Relaxed structures from a DFT study of interstitial Ta in Si2ON2 (Cmc21)

They can include metastable forms and reference structures, such as a clean host or a free molecule. Learned potentials proposed many of the starting structures, and made any amorphous part.

A periodic cell (N32O16Si32Ta, charge +1, atomic moments summing to 1.3 μB), relaxed in r2SCAN:
81
Lattice="8.8846 -5.5009 0 -8.8846 -5.5009 0 0 -5.5009 -9.712" pbc="T T T"
Si -1.601 -10.175 -9.691
Si 1.642 -10.17 -9.692
Si -2.786 -7.421 -9.711
Si 2.83 -7.421 -9.711
O -4.478 -12.588 -9.578
O 4.523 -12.587 -9.576
O 0.023 -15.296 -9.545
O 0.02 -10.107 -9.434
N -2.508 -14.425 -8.984
N 2.553 -14.422 -8.984
N -6.953 -11.665 -8.973
N -2.025 -11.671 -8.96
N 2.068 -11.669 -8.961
N 7 -11.667 -8.973
N -2.492 -8.93 -8.942
N 2.537 -8.929 -8.94
Si -1.561 -11.823 -7.312
Si 1.605 -11.821 -7.313
Si -5.99 -9.071 -7.303
Si -2.86 -9.073 -7.273
Si 2.906 -9.073 -7.272
Si 6.035 -9.073 -7.302
Si -1.537 -6.321 -7.296
Si 1.584 -6.319 -7.296
O 0.022 -12.149 -7.132
O -4.426 -9.403 -7.014
O 4.472 -9.405 -7.013
O 0.024 -6.666 -7.022
N -2.481 -13.061 -6.554
N 2.525 -13.059 -6.555
N -6.932 -10.305 -6.564
N 6.978 -10.306 -6.563
N -1.91 -10.308 -6.546
N 1.953 -10.307 -6.546
N -2.481 -7.553 -6.549
N 2.528 -7.552 -6.549
Si -1.553 -10.154 -4.879
Si 1.599 -10.153 -4.879
Si -5.963 -7.408 -4.899
Si -2.837 -7.399 -4.88
Si 2.884 -7.399 -4.88
Si 6.01 -7.41 -4.898
Si -1.544 -4.653 -4.897
Si 1.591 -4.652 -4.897
O 0.023 -9.868 -4.593
O -4.404 -7.067 -4.617
O 4.45 -7.069 -4.615
O 0.023 -4.299 -4.646
N -6.336 -8.925 -4.156
N 6.383 -8.926 -4.155
N -1.968 -11.661 -4.133
N 2.014 -11.66 -4.133
N -2.48 -8.914 -4.121
N 2.525 -8.913 -4.12
N -1.899 -6.164 -4.129
N 1.946 -6.163 -4.13
Si -2.879 -9.048 -2.455
Si 2.925 -9.047 -2.455
Si -1.533 -6.35 -2.464
Si -7.25 -6.262 -2.487
Si 1.579 -6.349 -2.465
Si 7.294 -6.263 -2.486
Si -2.813 -3.566 -2.483
Si 2.858 -3.566 -2.484
O 0.022 -12.126 -2.328
O 4.504 -9.352 -2.182
O -4.459 -9.349 -2.181
O 0.023 -6.715 -2.202
N -1.961 -10.301 -1.691
N 2.006 -10.301 -1.692
N -6.536 -7.608 -1.662
N 6.578 -7.607 -1.662
N -2.499 -7.542 -1.699
N 2.546 -7.541 -1.7
N -1.836 -4.789 -1.712
N 1.882 -4.79 -1.713
Ta 0.026 -3.238 -1.578
Si -2.899 -7.416 -0.027
Si 2.943 -7.413 -0.027
Si -7.284 -4.644 -0.016
Si 7.33 -4.646 -0.016

A periodic cell (N32O16Si32Ta, atomic moments summing to 0.6 μB), relaxed in r2SCAN:
81
Lattice="8.8846 -5.5009 0 -8.8846 -5.5009 0 0 -5.5009 -9.712" pbc="T T T"
O 0.002 -15.327 -9.484
O -4.436 -12.609 -9.498
O 0.01 -9.827 -9.484
O 4.45 -12.569 -9.448
N -2.497 -14.44 -8.973
N 2.517 -14.438 -9.035
N -6.94 -11.675 -8.98
N -1.929 -11.678 -8.98
N 1.93 -11.678 -9.031
N 6.971 -11.68 -9.036
N -2.509 -8.944 -9.038
N 2.506 -8.934 -8.973
Si 1.578 -11.872 -7.359
Si -5.995 -9.092 -7.361
Si -2.88 -9.092 -7.362
Si -1.565 -6.375 -7.364
Si -1.557 -11.806 -7.312
Si 2.838 -9.054 -7.316
Si 6.054 -9.058 -7.317
Si 1.569 -6.302 -7.312
O 0.016 -12.152 -7.054
O -4.438 -9.487 -7.13
O -0.005 -6.649 -7.055
O 4.445 -9.486 -7.012
N 2.631 -13.04 -6.686
N -2.621 -7.538 -6.697
N -2.48 -13.071 -6.56
N -6.942 -10.29 -6.578
N -1.932 -10.292 -6.58
N 2.491 -7.565 -6.559
Ta 4.454 -11.691 -6.524
N 2.083 -10.401 -6.538
N 6.804 -10.409 -6.537
Si 1.576 -10.2 -4.861
Si -1.603 -10.097 -4.895
Si 2.866 -7.408 -4.876
Si 6.031 -7.41 -4.877
Si -1.566 -4.704 -4.861
Si 1.612 -4.596 -4.893
O 0.002 -9.817 -4.727
Si -5.702 -7.25 -4.659
O 4.449 -7.111 -4.674
O 0.007 -4.32 -4.731
Si -3.181 -7.249 -4.647
N -1.947 -11.646 -4.151
N -6.312 -8.883 -4.154
N -2.568 -8.886 -4.155
N 1.903 -11.682 -4.087
N 2.494 -8.927 -4.138
N 6.401 -8.931 -4.139
N -1.895 -6.186 -4.083
N 1.96 -6.142 -4.148
O -4.443 -7.206 -3.487
Si 2.878 -9.091 -2.465
Si -2.908 -9.048 -2.468
Si 1.609 -6.302 -2.47
Si 7.288 -6.303 -2.473
Si -2.867 -3.591 -2.466
Si 2.918 -3.543 -2.468
Si -7.35 -6.336 -2.432
Si -1.522 -6.34 -2.429
O -0.039 -12.147 -2.18
O 4.448 -9.438 -2.228
O 0.051 -6.648 -2.176
O 4.447 -3.968 -2.077
N -1.94 -10.293 -1.728
N 1.926 -10.312 -1.706
N -6.454 -7.584 -1.661
N -2.421 -7.588 -1.661
N 2.549 -7.554 -1.734
N 6.348 -7.556 -1.736
N -1.916 -4.814 -1.707
N 1.951 -4.79 -1.726
Si 2.878 -7.419 -0.058
Si 1.575 -4.657 -0.064
Si 7.322 -4.659 -0.067
Si -2.863 -1.922 -0.059
Si -2.855 -7.418 -0.029
Si -7.315 -4.667 -0.042
Si -1.558 -4.67 -0.044
Si 2.867 -1.914 -0.03

A periodic cell (N32O16Si32Ta, atomic moments summing to 0.6 μB), relaxed in r2SCAN:
81
Lattice="8.8846 -5.5009 0 -8.8846 -5.5009 0 0 -5.5009 -9.712" pbc="T T T"
Si -1.495 -10.124 -9.689
Si -2.892 -7.407 -9.711
O -0.008 -15.345 -9.466
O -4.42 -12.549 -9.518
O 0.082 -9.827 -9.439
O 4.455 -12.529 -9.318
N -2.505 -14.403 -8.997
N -6.933 -11.69 -8.969
N 1.958 -11.707 -8.988
N 6.959 -11.661 -8.987
N -1.907 -11.643 -8.966
N 2.59 -8.948 -8.991
N 2.443 -14.416 -8.93
N -2.387 -8.868 -8.925
Si -1.559 -11.783 -7.307
Si 1.576 -11.841 -7.326
Si -5.995 -9.068 -7.304
Si 2.905 -9.101 -7.313
Si 6.062 -9.055 -7.322
Si -2.84 -9.028 -7.299
Si -1.522 -6.307 -7.332
Si 1.612 -6.335 -7.305
O -4.413 -9.348 -7.063
O 0.003 -12.143 -7.029
O 4.489 -9.456 -6.971
O 0.04 -6.669 -7.038
N -2.521 -13.011 -6.599
N 1.937 -10.326 -6.566
N 7.054 -10.275 -6.595
N 2.552 -7.576 -6.571
N 2.503 -13.066 -6.53
N -6.861 -10.342 -6.54
N -1.946 -10.283 -6.536
N -2.484 -7.509 -6.53
Si 1.496 -10.178 -4.896
Si -1.631 -10.135 -4.865
Si 2.854 -7.5 -4.888
Si -6.034 -7.397 -4.87
Si -2.858 -7.351 -4.876
Si 6.103 -7.435 -4.909
Si 1.713 -4.7 -4.87
Si -1.421 -4.621 -4.924
O -0.057 -9.837 -4.615
O 4.481 -7.543 -4.611
O -4.452 -6.837 -4.617
O 0.141 -4.42 -4.611
Ta 4.578 -9.943 -4.175
N 2.477 -8.997 -4.177
N 6.548 -8.904 -4.237
N 1.924 -11.674 -4.115
N -2.05 -11.629 -4.112
N -6.275 -8.926 -4.123
N -2.545 -8.863 -4.121
N 2.106 -6.194 -4.111
N -2.022 -6.054 -4.106
Si -2.848 -9.028 -2.422
Si 1.663 -6.382 -2.444
Si 7.238 -6.358 -2.435
Si -7.357 -6.311 -2.423
Si -1.527 -6.249 -2.427
Si 2.894 -3.567 -2.422
O -0.053 -12.162 -2.255
O 0.052 -6.636 -2.336
Si 3.181 -9.233 -2.236
O -4.416 -9.333 -2.149
Si -3.173 -3.716 -2.142
N -1.945 -10.302 -1.703
N 1.93 -10.337 -1.657
N -6.42 -7.569 -1.688
N 2.588 -7.609 -1.695
N 6.292 -7.57 -1.682
N -2.441 -7.52 -1.692
N 1.995 -4.842 -1.699
N -1.87 -4.782 -1.624
O -4.456 -3.846 -1.029
Si 2.931 -7.456 -0.013
Si -2.843 -7.367 -0.023
Si -7.319 -4.667 0.001
Si 1.636 -4.69 -0.021
Si 7.312 -4.656 -0.03
Si 2.895 -1.905 -0.025

A periodic cell (N32O16Si32Ta, atomic moments summing to 2 μB), relaxed in r2SCAN:
81
Lattice="8.8846 -5.5009 0 -8.8846 -5.5009 0 0 -5.5009 -9.712" pbc="T T T"
O 0.022 -15.337 -9.487
O -4.435 -12.632 -9.492
O 4.452 -12.541 -9.472
O -0.013 -9.84 -9.488
N -2.455 -14.427 -8.983
N 2.521 -14.413 -9.006
N -6.919 -11.659 -8.978
N -1.948 -11.673 -8.977
N 1.939 -11.663 -9.004
N 6.968 -11.677 -9.007
N -2.512 -8.927 -9.009
N 2.458 -8.911 -8.984
Si -1.562 -11.803 -7.312
Si 1.573 -11.843 -7.329
Si -5.988 -9.073 -7.329
Si -2.879 -9.089 -7.331
Si 2.831 -9.026 -7.336
Si 6.048 -9.035 -7.337
Si -1.553 -6.358 -7.333
Si 1.582 -6.285 -7.312
O 4.438 -9.406 -7.155
O 0.012 -12.149 -7.054
O -4.436 -9.504 -7.111
O 0.009 -6.63 -7.05
N -2.483 -13.06 -6.557
N 2.618 -13.017 -6.611
Ta 4.481 -11.719 -6.612
N -6.954 -10.273 -6.571
N -1.917 -10.291 -6.57
N -2.583 -7.539 -6.616
N 2.499 -7.542 -6.558
N 2.061 -10.355 -6.546
N 6.792 -10.385 -6.544
Si 1.607 -10.194 -4.863
Si -1.574 -10.128 -4.886
Si 2.868 -7.397 -4.877
Si 6.027 -7.407 -4.876
Si -1.609 -4.709 -4.864
Si 1.578 -4.617 -4.889
O 0.026 -9.853 -4.691
Si -3.194 -7.355 -4.691
Si -5.685 -7.343 -4.702
O 4.449 -7.089 -4.663
O -0.027 -4.36 -4.713
N -1.932 -11.664 -4.145
N 1.996 -11.68 -4.113
N -6.342 -8.914 -4.147
N -2.545 -8.929 -4.144
N 2.503 -8.913 -4.134
N 6.385 -8.927 -4.134
N -1.984 -6.194 -4.108
N 1.946 -6.151 -4.145
O -4.443 -7.282 -3.522
Si -2.909 -9.074 -2.461
Si 2.875 -9.07 -2.461
Si -7.299 -6.331 -2.457
Si -1.573 -6.343 -2.454
Si 1.577 -6.301 -2.472
Si 7.321 -6.311 -2.472
Si -2.867 -3.579 -2.46
Si 2.916 -3.56 -2.464
O 0.005 -12.138 -2.229
O 4.445 -9.388 -2.204
O 0.01 -6.639 -2.227
O 4.444 -4.01 -2.086
N -1.926 -10.308 -1.717
N 1.953 -10.311 -1.704
N -6.429 -7.584 -1.672
N -2.442 -7.598 -1.671
N 6.389 -7.559 -1.72
N 2.513 -7.547 -1.719
N -1.948 -4.822 -1.703
N 1.932 -4.794 -1.72
Si 1.555 -4.652 -0.058
Si 7.341 -4.661 -0.057
Si -2.856 -1.912 -0.051
Si -2.854 -7.422 -0.034
Si 2.872 -7.401 -0.05
Si -7.291 -4.656 -0.038
Si -1.582 -4.669 -0.038
Si 2.866 -1.911 -0.035

A periodic cell (N32O16Si32Ta, charge -1), relaxed in r2SCAN:
81
Lattice="8.8846 -5.5009 0 -8.8846 -5.5009 0 0 -5.5009 -9.712" pbc="T T T"
Si -2.923 -7.427 -9.695
Si 2.926 -7.399 -9.683
O -0.009 -9.822 -9.491
O -4.381 -12.619 -9.409
O 4.388 -12.622 -9.421
O -0.009 -15.288 -9.3
N -2.489 -14.487 -8.992
N 2.474 -14.451 -8.985
N -1.895 -11.712 -8.998
N 1.907 -11.679 -8.998
N -2.529 -8.955 -8.964
N 2.508 -8.92 -8.962
N 6.84 -11.681 -8.906
N -6.838 -11.646 -8.901
Si -1.573 -11.848 -7.318
Si 1.581 -11.818 -7.32
Si -6.021 -9.09 -7.329
Si -2.883 -9.102 -7.301
Si 2.876 -9.069 -7.303
Si 6.016 -9.114 -7.332
Si -1.586 -6.349 -7.285
Si 1.58 -6.323 -7.283
O 0 -6.651 -7.057
O 0.008 -12.175 -7.027
O -4.457 -9.434 -7.042
O 4.443 -9.422 -7.046
N -2.513 -13.099 -6.587
N 2.533 -13.067 -6.597
N -1.95 -10.336 -6.581
N 1.931 -10.295 -6.593
N -6.962 -10.302 -6.514
N 6.937 -10.337 -6.516
N -2.491 -7.603 -6.523
N 2.5 -7.566 -6.521
Si -1.567 -10.2 -4.899
Si 1.567 -10.158 -4.908
Si -2.853 -7.473 -4.853
Si -5.988 -7.372 -4.925
Si 2.864 -7.431 -4.851
Si 5.996 -7.408 -4.912
Si -1.626 -4.697 -4.852
Si 1.583 -4.67 -4.854
O -0.005 -9.789 -4.723
O -4.423 -7.117 -4.615
O 4.435 -7.075 -4.622
O -0.024 -4.254 -4.556
N 1.889 -11.69 -4.274
N -1.851 -11.745 -4.245
Ta 0.063 -12.935 -4.051
N -2.498 -8.985 -4.119
N 2.487 -8.94 -4.117
N 6.405 -8.908 -4.107
N -6.509 -8.837 -4.096
N -1.935 -6.209 -4.106
N 1.936 -6.169 -4.104
Si -2.832 -9.182 -2.432
Si 2.806 -9.16 -2.427
Si -1.588 -6.351 -2.419
Si 1.579 -6.323 -2.417
Si -2.899 -3.551 -2.41
Si 2.861 -3.51 -2.407
O -4.447 -9.418 -2.275
O 4.408 -9.435 -2.237
O -0.002 -6.626 -2.196
Si 7.688 -6.555 -2.207
Si -7.707 -6.523 -2.154
N -1.875 -10.395 -1.699
N 1.843 -10.363 -1.686
N -2.483 -7.625 -1.694
N 2.479 -7.595 -1.694
N -1.981 -4.836 -1.687
N 1.954 -4.802 -1.686
N 6.326 -7.574 -1.63
N -6.327 -7.534 -1.614
O -0.021 -1.058 -0.917
Si -2.829 -7.473 -0.015
Si 2.83 -7.444 -0.018
Si -7.371 -4.707 -0.011
Si -1.58 -4.671 -0.019
Si 7.366 -4.745 -0.026
Si 1.566 -4.643 -0.015

A periodic cell (N32O16Si32Ta, charge -1), relaxed in r2SCAN:
81
Lattice="8.8846 -5.5009 0 -8.8846 -5.5009 0 0 -5.5009 -9.712" pbc="T T T"
O -0.059 -15.36 -9.567
O 0.028 -9.875 -9.625
Si -5.638 -12.721 -9.505
O 4.449 -12.683 -9.467
Si -3.243 -12.765 -9.449
N -2.601 -14.433 -8.985
N 2.441 -14.444 -9.003
N 1.979 -11.661 -9.012
N 6.918 -11.704 -9.011
N -2.459 -8.993 -9.001
N 2.576 -8.883 -9
N -6.987 -11.689 -8.946
N -1.876 -11.743 -8.926
O -4.453 -12.697 -8.232
Si -1.508 -11.891 -7.286
Si 1.623 -11.813 -7.335
Si -6.02 -9.111 -7.341
Si -2.868 -9.149 -7.336
Si 5.966 -9.09 -7.315
Si 2.925 -9.04 -7.332
Si -1.608 -6.352 -7.336
Si 1.527 -6.352 -7.303
O -4.448 -9.465 -7.117
O 0.071 -12.172 -7.02
O -0.047 -6.672 -7.039
O 4.437 -9.49 -6.892
N 2.564 -13.068 -6.6
N -1.933 -10.373 -6.565
N -6.968 -10.325 -6.571
N 1.95 -10.299 -6.594
N 6.925 -10.349 -6.583
N -2.535 -7.613 -6.596
N -2.38 -13.151 -6.505
N 2.403 -7.601 -6.513
Si -1.579 -10.228 -4.908
Si 1.56 -10.168 -4.935
Si -2.855 -7.46 -4.918
Si 6.029 -7.484 -4.889
Si -6.009 -7.418 -4.92
Si 2.866 -7.446 -4.895
Si -1.557 -4.706 -4.929
Si 1.582 -4.682 -4.908
O 4.452 -7.162 -4.664
O -0.015 -9.862 -4.644
O -4.426 -7.061 -4.596
O 0.009 -4.352 -4.64
N 1.907 -11.687 -4.189
N -2.541 -9.005 -4.206
N -6.356 -8.948 -4.195
N -1.866 -6.237 -4.197
N -1.965 -11.726 -4.13
N 6.38 -9.001 -4.121
N 2.483 -8.949 -4.124
N 1.996 -6.173 -4.133
Si -2.812 -9.091 -2.511
Si 2.836 -9.116 -2.461
Si -1.467 -6.398 -2.523
Si 7.245 -6.374 -2.458
Si -7.394 -6.347 -2.513
Si 1.669 -6.312 -2.463
Si -2.877 -3.661 -2.462
Si 2.835 -3.531 -2.504
O -4.432 -9.111 -2.256
O -0.067 -12.181 -2.23
O 0.1 -6.614 -2.224
O -4.47 -4.107 -2.209
N -2.368 -7.625 -1.849
N -6.428 -7.536 -1.835
N -2.042 -10.382 -1.709
N 1.904 -10.35 -1.723
N 2.57 -7.584 -1.719
N 6.335 -7.645 -1.714
Ta -4.364 -6.65 -1.738
N -2.016 -4.946 -1.709
N 2.05 -4.816 -1.713
Si 2.868 -7.442 -0.024
Si -1.553 -4.776 -0.024
Si -7.361 -4.722 -0.025
Si 1.647 -4.602 -0.037
Si 7.224 -4.637 -0.028
Si -2.862 -1.981 -0.02

A periodic cell (N32O16Si32Ta, charge -1, atomic moments summing to 1.3 μB), relaxed in r2SCAN:
81
Lattice="8.8846 -5.5009 0 -8.8846 -5.5009 0 0 -5.5009 -9.712" pbc="T T T"
O -0.084 -15.353 -9.54
Si -5.693 -12.752 -9.502
Si -3.199 -12.753 -9.491
O 0.086 -9.861 -9.542
O 4.447 -12.706 -9.431
N 2.435 -14.467 -9.002
N -2.61 -14.408 -8.989
N -7.011 -11.7 -8.954
N -1.873 -11.706 -8.953
N 1.996 -11.684 -9.007
N 6.898 -11.687 -9.011
N -2.431 -8.971 -9.002
N 2.607 -8.903 -8.989
O -4.445 -12.614 -8.307
Si -1.51 -11.865 -7.305
Si 1.626 -11.835 -7.334
Si -6.017 -9.126 -7.34
Si -2.861 -9.13 -7.341
Si 2.912 -9.062 -7.315
Si 5.977 -9.067 -7.314
Si 1.517 -6.36 -7.305
Si -1.618 -6.336 -7.337
O -4.44 -9.461 -7.136
O 0.066 -12.177 -7.046
O -0.059 -6.675 -7.046
O 4.444 -9.449 -6.898
N 2.562 -13.087 -6.587
N -1.921 -10.35 -6.571
N -6.958 -10.345 -6.569
N 1.959 -10.324 -6.586
N 6.931 -10.327 -6.587
N -2.554 -7.59 -6.589
N -2.386 -13.121 -6.519
N 2.392 -7.616 -6.517
Si -1.581 -10.212 -4.909
Si 1.56 -10.188 -4.926
Si 2.866 -7.468 -4.896
Si 6.025 -7.472 -4.897
Si -6.022 -7.435 -4.903
Si -2.853 -7.44 -4.905
Si -1.553 -4.69 -4.928
Si 1.588 -4.706 -4.907
O 4.446 -7.169 -4.677
O -0.013 -9.859 -4.648
O 0.019 -4.356 -4.649
O -4.437 -7.067 -4.55
N 1.882 -11.71 -4.184
N -6.343 -8.98 -4.197
N -2.541 -8.988 -4.203
N -1.869 -6.213 -4.19
N -1.991 -11.703 -4.135
N 2.505 -8.979 -4.124
N 6.384 -8.984 -4.126
N 2.001 -6.196 -4.133
Si 2.863 -9.17 -2.457
Si -2.791 -9.049 -2.506
Si -7.43 -6.353 -2.501
Si -1.445 -6.356 -2.505
Si 1.696 -6.353 -2.459
Si 7.197 -6.357 -2.46
Si -2.858 -3.672 -2.458
Si 2.797 -3.544 -2.502
O -0.119 -12.135 -2.234
O -4.439 -9.008 -2.241
O 0.129 -6.629 -2.232
O -4.44 -4.199 -2.211
N -6.574 -7.601 -1.82
N -2.301 -7.606 -1.836
Ta -4.434 -6.793 -1.812
N -2.09 -10.37 -1.699
N 1.839 -10.333 -1.723
N 2.613 -7.622 -1.722
N 6.281 -7.626 -1.723
N 2.095 -4.865 -1.697
N -1.839 -4.839 -1.724
Si 2.877 -7.47 -0.022
Si -7.394 -4.723 -0.027
Si -1.49 -4.73 -0.028
Si 1.683 -4.628 -0.027
Si 7.204 -4.628 -0.028
Si -2.868 -1.972 -0.024

A periodic cell (N32O16Si32Ta, charge -2, atomic moments summing to 0.7 μB), relaxed in r2SCAN:
81
Lattice="8.8846 -5.5009 0 -8.8846 -5.5009 0 0 -5.5009 -9.712" pbc="T T T"
Si -2.807 -7.366 -9.708
O 0.021 -15.164 -9.528
O -4.492 -12.589 -9.48
O 4.486 -12.55 -9.496
O -0.01 -9.931 -9.501
N -2.529 -14.411 -8.97
N 2.577 -14.429 -9.021
N -7.036 -11.666 -9.045
N -2.006 -11.662 -8.953
N 1.973 -11.686 -8.97
N 7.024 -11.636 -8.995
N -2.46 -8.886 -8.961
N 2.45 -8.912 -8.974
O 0.001 -7.483 -7.487
Si 1.268 -6.376 -7.354
Si -1.611 -11.819 -7.3
Si 1.574 -11.842 -7.316
Si -5.937 -9.124 -7.335
Si 5.928 -9.102 -7.296
Si -2.78 -8.988 -7.279
Si 2.774 -9.016 -7.291
Si -1.231 -6.331 -7.313
O -0.021 -12.26 -7.113
O 4.353 -9.359 -7.052
O -4.363 -9.335 -7.042
Ta 0.031 -4.034 -6.782
N -6.897 -10.358 -6.67
N 2.442 -13.125 -6.566
N 1.888 -10.324 -6.56
N 2.422 -7.515 -6.559
N -2.5 -13.082 -6.545
N -1.905 -10.301 -6.545
N 6.869 -10.306 -6.542
N -2.413 -7.492 -6.541
Si 1.569 -10.155 -4.875
Si -1.583 -10.149 -4.862
Si -6.038 -7.467 -4.879
Si -2.846 -7.353 -4.901
Si 5.995 -7.439 -4.859
Si 2.806 -7.329 -4.909
O -4.456 -7.122 -4.698
O 4.414 -7.087 -4.665
Si -1.293 -4.627 -4.743
Si 1.178 -4.541 -4.703
O -0.006 -9.865 -4.592
N 2.477 -8.888 -4.152
N -1.983 -11.658 -4.121
N 1.963 -11.67 -4.141
N -6.434 -8.926 -4.09
N -2.496 -8.894 -4.129
N 6.418 -8.911 -4.102
N -1.943 -6.159 -4.091
N 1.867 -6.133 -4.125
O -0.062 -4.473 -3.521
Si -2.869 -9.035 -2.458
Si 2.866 -9.028 -2.485
Si -7.302 -6.315 -2.468
Si 1.522 -6.291 -2.457
Si 7.306 -6.303 -2.452
Si -1.547 -6.286 -2.435
Si -2.857 -3.555 -2.447
Si 2.86 -3.573 -2.448
O 0.002 -12.108 -2.238
O -4.438 -9.375 -2.213
O 4.437 -9.346 -2.235
O -0.011 -6.722 -2.061
N -1.937 -10.281 -1.704
N 1.951 -10.289 -1.736
N -6.398 -7.557 -1.698
N -2.517 -7.537 -1.683
N 2.506 -7.532 -1.712
N 6.407 -7.545 -1.68
N 1.994 -4.827 -1.654
N -2.025 -4.821 -1.639
Si -7.291 -4.645 -0.059
Si -2.916 -7.4 -0.022
Si 2.917 -7.398 -0.049
Si -1.6 -4.66 -0.005
Si 1.574 -4.677 -0.016
Si 7.322 -4.632 -0.024
Si 2.805 -1.896 -0.016

A periodic cell (N32O16Si32Ta, charge -2, atomic moments summing to 0.7 μB), relaxed in r2SCAN:
81
Lattice="8.8846 -5.5009 0 -8.8846 -5.5009 0 0 -5.5009 -9.712" pbc="T T T"
Si 3.178 -13 -9.656
O 4.56 -11.995 -9.696
Si -7.337 -10.15 -9.676
Si 1.647 -10.241 -9.662
Si 2.852 -7.426 -9.675
O -0.039 -15.366 -9.613
O -4.439 -12.696 -9.476
O 0.054 -9.92 -9.431
Si -4.492 -9.494 -9.201
N -2.498 -8.865 -9.102
N -2.48 -14.424 -8.977
N -1.922 -11.672 -8.994
N 7.026 -11.678 -8.987
N -6.977 -11.696 -8.933
N 2.101 -11.712 -8.927
N 2.495 -8.934 -8.919
N 2.181 -14.36 -8.789
Si -1.476 -11.868 -7.334
Si 1.651 -11.875 -7.299
Si 2.889 -9.091 -7.261
Si 6.048 -9.065 -7.305
Si -1.551 -6.301 -7.314
Si 1.541 -6.349 -7.257
Si -5.999 -9.116 -7.183
O 0.077 -12.264 -7.137
Ta -3.241 -9.198 -7.059
O 4.477 -9.4 -7.021
O -0.018 -6.756 -7.011
N -2.469 -13.052 -6.569
N 7.043 -10.258 -6.568
N 2.532 -13.057 -6.458
N -1.739 -10.415 -6.5
N 1.965 -10.337 -6.509
N 2.517 -7.573 -6.51
N -2.576 -7.38 -6.51
N 1.819 -4.85 -6.502
O -4.796 -9.51 -6.009
Si 6.073 -7.414 -4.892
Si -1.518 -4.671 -4.881
Si -1.472 -10.188 -4.841
Si 1.636 -10.184 -4.831
Si -5.984 -7.447 -4.803
Si -2.859 -7.37 -4.836
Si 2.913 -7.43 -4.84
Si 1.597 -4.698 -4.814
O 4.497 -7.124 -4.641
O 0.074 -9.847 -4.529
O -4.422 -7.107 -4.463
O 0.03 -4.41 -4.529
N 6.49 -8.905 -4.151
N -1.903 -11.681 -4.116
N 1.994 -11.676 -4.056
N -2.427 -8.916 -4.141
N 2.521 -8.925 -4.088
N -1.91 -6.156 -4.09
N 2.032 -6.188 -4.053
N -6.472 -8.907 -4.026
O 4.523 -9.502 -2.461
Si -2.863 -9.056 -2.473
Si -2.8 -3.583 -2.488
Si 2.949 -9.096 -2.413
Si 1.672 -6.373 -2.37
Si -7.287 -6.308 -2.393
Si -1.493 -6.323 -2.433
Si 7.317 -6.32 -2.446
Si 2.849 -3.572 -2.393
O 0.011 -12.1 -2.179
O -4.439 -9.337 -2.243
O 0.073 -6.693 -2.189
N -1.992 -10.32 -1.711
N -2.461 -7.556 -1.696
N 6.394 -7.566 -1.744
N -1.848 -4.8 -1.712
N 2.003 -10.315 -1.636
N -6.415 -7.576 -1.625
N 2.615 -7.602 -1.643
N 1.995 -4.845 -1.628
Si 5.978 -7.316 -0.066
Si -2.856 -7.414 -0.023
Si 7.287 -4.674 -0.045
Si -1.532 -4.64 -0.022

A periodic cell (N32O16Si32Ta, charge -1), relaxed in r2SCAN:
81
Lattice="8.8846 -5.5009 0 -8.8846 -5.5009 0 0 -5.5009 -9.712" pbc="T T T"
O -0.002 -15.33 -9.494
O -4.436 -12.61 -9.505
O 4.45 -12.578 -9.488
O 0.013 -9.831 -9.495
N -2.503 -14.441 -8.971
N 2.509 -14.441 -9.045
N -6.931 -11.67 -8.977
N -1.94 -11.675 -8.977
N 1.929 -11.67 -9.045
N 6.971 -11.674 -9.048
N -2.499 -8.946 -9.047
N 2.512 -8.935 -8.972
Si 1.557 -11.867 -7.372
Si -6.007 -9.072 -7.362
Si -2.866 -9.077 -7.363
Si -1.544 -6.371 -7.375
Si -1.579 -11.809 -7.307
Si 2.843 -9.073 -7.308
Si 6.047 -9.078 -7.308
Si 1.592 -6.303 -7.307
O -4.437 -9.453 -7.18
O -0.007 -12.16 -7.077
O 0.02 -6.654 -7.077
O 4.444 -9.509 -7.017
N 2.575 -13.04 -6.711
N -2.559 -7.545 -6.72
N -2.504 -13.072 -6.561
N 2.01 -10.38 -6.558
N 6.871 -10.39 -6.555
N -6.926 -10.293 -6.575
N -1.948 -10.299 -6.575
N 2.516 -7.565 -6.561
Ta 4.457 -11.851 -6.492
Si 1.563 -10.217 -4.864
Si -1.621 -10.08 -4.888
Si 2.864 -7.412 -4.874
Si 6.031 -7.416 -4.874
Si -1.557 -4.722 -4.863
Si 1.629 -4.577 -4.888
O -0.013 -9.819 -4.709
O 4.448 -7.122 -4.652
O 0.02 -4.323 -4.714
Si -5.628 -7.204 -4.634
Si -3.251 -7.208 -4.624
N -1.954 -11.643 -4.152
N 1.966 -6.138 -4.151
N 1.881 -11.695 -4.079
N -6.296 -8.868 -4.149
N -2.583 -8.873 -4.147
N 2.479 -8.93 -4.144
N 6.414 -8.935 -4.143
N -1.872 -6.2 -4.076
O -4.441 -7.174 -3.371
Si 2.873 -9.095 -2.475
Si -2.916 -9.03 -2.472
Si 1.618 -6.295 -2.473
Si 7.28 -6.298 -2.474
Si -2.863 -3.598 -2.474
Si 2.927 -3.522 -2.475
Si -7.361 -6.338 -2.434
Si -1.511 -6.342 -2.432
O -0.051 -12.141 -2.162
O 4.447 -9.426 -2.237
O 0.063 -6.64 -2.159
O 4.447 -3.966 -2.046
N -1.951 -10.288 -1.733
N 1.926 -10.315 -1.706
N 2.547 -7.557 -1.74
N 6.352 -7.562 -1.741
N -1.917 -4.818 -1.706
N 1.962 -4.782 -1.734
N -6.479 -7.587 -1.647
N -2.393 -7.592 -1.647
Si 2.872 -7.421 -0.061
Si 1.582 -4.652 -0.074
Si 7.315 -4.655 -0.074
Si -2.858 -1.925 -0.062
Si -2.854 -7.421 -0.027
Si -7.316 -4.668 -0.046
Si -1.557 -4.673 -0.046
Si 2.865 -1.916 -0.027
